Crystal record: KScRu2O6 (P4/mmm)

KScRu2O6 was modelled from KLaRu2O6 (P4/mmm; itself made from SrTiO3 by substitution) by replacing La by Sc.

PBEsol: plane-wave DFT (VASP), gave the structure
MACE-MPA-0: machine-learned potential, relaxed for itself

Computing times, on virtual CPUs of a shared server
Method | k-points | One run
PBEsol (VASP) | 8×8×4 | 2.7 min on 1 CPU
r2SCAN (VASP) | 8×8×4 | 4.5 min on 2 CPUs
MACE-MPA-0 | n/a | under 1 s on 1 CPU
One run is the wall time to compute the 10-atom cell from scratch, at fixed geometry with those k-points, plus any analysis of its bands, orbitals and charges, which differs between methods.

A machine-learned potential finds that this structure, once disturbed, distorts and gains at least 161 meV per atom. The density of states is a broadened average over interpolated bands, and can be 20% or more from the value at the Fermi level itself.

Property | PBEsol | MACE-MPA-0
Formation energy (eV/atom) | −1.582 | −1.575
Volume per atom (Å³) | 11.33 | 12.10
Bulk modulus (GPa) | n/a | 187
Density of states at E_F (states/eV per atom) | 0.58 | n/a
Highest phonon at Γ (cm⁻¹) | n/a | 776

It has no band gap in PBEsol, and the states at the Fermi level are mainly Ru d and O p.

At 0 K, local-orbital PBE in the program SIESTA finds it unstable, with imaginary vibration at the zone centre (down to 220i cm⁻¹).

The crystal is tetragonal (P4/mmm). Its primitive cell in JSON:
{"lattice_angstrom": [[0.0, 0.0, 3.9078], [-3.9078, 0.0, 0.0], [0.0, -7.4214, 0.0]], "species": ["O", "O", "O", "O", "O", "O", "K", "Ru", "Ru", "Sc"], "fractional": [[0.0, 0.5, 0.2989], [0.5, 0.0, 0.2989], [0.5, 0.5, 0.0], [0.0, 0.5, 0.7011], [0.5, 0.0, 0.7011], [0.5, 0.5, 0.5], [0.0, 0.0, 0.0], [0.5, 0.5, 0.2496], [0.5, 0.5, 0.7504], [0.0, 0.0, 0.5]]}